Relaxed structures: Sn4Ge2S3Te3

One point defect at a time was put into Sn4Ge2S3Te3: Sn-on-Te antisite (next to 6 Sn); S interstitial; H interstitial. The perfect cell has 24 atoms. Its lattice was held, and the atoms relaxed.

Sn4Ge2S3Te3 (Pm), relaxed in r2SCAN:
{"group": "Pm", "cell": {"a": 7.21, "b": 4.178, "c": 11.138, "beta": 90.3}, "sites": [["Ge", "1a", 0.9939, 0, 0.4989], ["Ge", "1b", 0.5063, 0.5, 0.5016], ["S", "1a", 0.0031, 0, 0.9783], ["S", "1a", 0.3329, 0, 0.3115], ["S", "1b", 0.8297, 0.5, 0.3293], ["Sn", "1a", 0.3136, 0, 0.851], ["Sn", "1a", 0.6685, 0, 0.2084], ["Sn", "1b", 0.162, 0.5, 0.2], ["Sn", "1b", 0.8535, 0.5, 0.857], ["Te", "1a", 0.6678, 0, 0.6352], ["Te", "1b", 0.1673, 0.5, 0.6291], ["Te", "1b", 0.5014, 0.5, 0.9996]]}

A neutral Sn-on-Te antisite (next to 6 Sn) in Sn4Ge2S3Te3 (Pm), 24-atom cell, relaxed in r2SCAN:
24
Lattice="-7.2099 4.1781 -0.0196 7.2099 4.1781 0.0196 -0.028 4.1781 -11.1377" pbc="T T T"
Te 3.461 10.445 -11.121
S -0.009 4.178 -10.762
S -0.009 8.356 -10.762
Sn -4.929 8.422 -9.562
Sn -1.112 10.445 -9.557
Sn 2.281 8.29 -9.542
Sn -1.062 6.267 -9.356
Te -6.05 6.267 -7.229
Te -2.458 4.167 -7.075
Te 1.09 6.267 -7.135
Te -2.458 8.367 -7.075
Ge -0.053 4.136 -5.712
Ge -0.053 8.398 -5.712
Ge -3.476 6.267 -5.518
Ge 3.835 6.267 -5.359
S -1.499 6.267 -3.843
S 5.709 6.267 -3.82
S -4.777 4.166 -3.422
S 2.433 4.19 -3.403
Sn 4.819 4.096 -2.297
Sn -2.39 4.261 -2.316
Sn 1.283 6.267 -2.141
Sn 1.413 2.089 -2.049
Sn -3.562 6.267 -0.041

A neutral Sn-on-Te antisite (next to 6 Sn) in Sn4Ge2S3Te3 (Pm), 24-atom cell, relaxed in PBEsol:
24
Lattice="-7.1898 4.1579 -0.0076 7.1898 4.1579 0.0076 -0.0113 4.1579 -10.4169" pbc="T T T"
Te 3.567 10.395 -10.408
S -7.151 8.292 -10.32
S 0.038 8.339 -10.313
Sn -1.088 10.395 -8.973
Sn -1.026 6.237 -8.872
Sn 2.27 8.223 -8.823
Sn -4.919 8.408 -8.83
Te -2.388 4.149 -6.676
Te -6.013 6.237 -6.659
Te -2.388 8.324 -6.676
Te 1.188 6.237 -6.551
Ge -3.548 6.237 -5.167
Ge -0.073 4.085 -5.053
Ge 3.667 6.237 -5.094
Ge -0.073 8.389 -5.053
S -1.175 2.079 -3.506
S -1.236 6.237 -3.507
S -4.824 4.148 -3.377
S 2.366 4.168 -3.37
Sn 4.728 4.085 -2.057
Sn -2.462 4.231 -2.065
Sn 1.254 2.079 -2.007
Sn 1.141 6.237 -2.024
Sn -3.574 6.237 -0.061

A neutral S interstitial in Sn4Ge2S3Te3 (Pm), 24-atom cell, relaxed in r2SCAN:
25
Lattice="-7.2099 4.1781 -0.0196 7.2099 4.1781 0.0196 -0.028 4.1781 -11.1377" pbc="T T T"
Sn -1.056 6.216 -9.932
Sn -1.058 10.349 -9.93
Sn -5.053 8.287 -9.614
Sn 2.363 8.29 -9.133
S -2.587 8.282 -8.716
Te 4.644 8.292 -7.179
Te -6.063 6.227 -6.921
Te 1.148 6.175 -6.902
Te -2.484 8.293 -6.335
Ge -3.764 5.955 -5.423
Ge 3.444 6.452 -5.403
Ge 0.28 8.29 -5.274
Ge 0.14 4.111 -5.199
S 2.017 4.111 -3.714
S -1.216 2.127 -3.565
S -1.216 6.095 -3.566
S 2.199 8.291 -3.633
Sn 1.079 2.037 -2.226
Sn -2.313 4.111 -2.153
Sn 4.95 4.11 -2.247
Sn 1.079 6.185 -2.227
S -0.307 8.286 -0.556
S -0.247 4.11 -0.335
Te 3.488 2.129 -0.016
Te 3.489 6.092 -0.017

A neutral S interstitial in Sn4Ge2S3Te3 (Pm), 24-atom cell, relaxed in PBEsol:
25
Lattice="-7.1898 4.1579 -0.0076 7.1898 4.1579 0.0076 -0.0113 4.1579 -10.4169" pbc="T T T"
Sn -1.073 6.126 -9.101
Sn -1.077 10.367 -9.1
Sn -5.14 8.247 -9.012
Sn 2.257 8.249 -8.603
S -2.592 8.243 -8.24
Te 4.719 8.253 -6.721
Te 1.168 6.15 -6.559
Te -6.022 6.19 -6.567
Te -2.431 8.252 -5.848
Ge 0.011 4.091 -4.89
Ge -3.717 5.922 -4.94
Ge 3.474 6.426 -4.934
Ge 0.27 8.249 -4.927
S -1.235 2.197 -3.508
S 2.109 4.089 -3.453
S -1.233 5.985 -3.508
S 2.344 8.25 -3.345
Sn 4.858 4.09 -2.198
Sn 1.042 2.068 -2.024
Sn -2.325 4.091 -1.965
Sn 1.043 6.113 -2.024
S -0.249 8.245 -0.501
S -0.08 4.091 -0.187
Te 3.501 2.127 -0.142
Te 3.503 6.053 -0.143

A neutral H interstitial in Sn4Ge2S3Te3 (Pm), 24-atom cell, relaxed in r2SCAN:
25
Lattice="-7.2099 4.1781 -0.0196 7.2099 4.1781 0.0196 -0.028 4.1781 -11.1377" pbc="T T T"
Te -3.614 6.311 -11.062
Te 3.596 6.259 -11.042
S -0.017 8.374 -10.904
H -6.304 8.374 -10.751
Sn -1.053 6.289 -9.591
Sn -1.053 10.459 -9.591
Sn 2.25 8.374 -9.421
Sn -4.611 8.374 -9.136
Te -2.393 4.196 -7.061
Te -2.32 8.374 -7.094
Te -5.979 6.276 -6.941
Te 1.23 6.294 -6.921
Ge -3.536 6.269 -5.575
Ge 3.674 6.301 -5.555
Ge 0.008 4.196 -5.488
Ge 0.122 8.374 -5.403
S -1.209 2.088 -3.603
S -4.865 4.196 -3.555
S 2.274 4.196 -3.599
S -1.209 6.304 -3.603
Sn 4.696 4.196 -2.386
Sn -2.409 4.196 -2.3
Sn 1.131 2.116 -2.246
Sn 1.131 6.276 -2.246
S 6.9 4.196 -0.184

A neutral H interstitial in Sn4Ge2S3Te3 (Pm), 24-atom cell, relaxed in PBEsol:
25
Lattice="-7.1898 4.1579 -0.0076 7.1898 4.1579 0.0076 -0.0113 4.1579 -10.4169" pbc="T T T"
H -6.21 8.334 -9.977
Sn -1.04 6.29 -8.904
Sn -1.04 10.377 -8.904
Sn 2.23 8.334 -8.763
Sn -4.62 8.334 -8.436
Te -2.397 4.176 -6.698
Te -2.267 8.334 -6.637
Te -5.995 6.244 -6.524
Te 1.195 6.266 -6.516
Ge -3.527 6.204 -5.083
Ge 3.663 6.306 -5.075
Ge -0.044 4.176 -5.048
Ge 0.151 8.334 -4.893
S -1.233 6.256 -3.497
S 5.957 6.254 -3.49
S -4.779 4.176 -3.412
S 2.324 4.176 -3.444
Sn 4.696 4.176 -2.19
Sn -2.316 4.176 -2.059
Sn 1.132 2.119 -2.049
Sn 1.132 6.233 -2.049
S 6.95 4.176 -0.255
Te -3.605 2.117 -0.01
Te 3.585 2.077 -0.003
S -0.008 4.176 -0.014
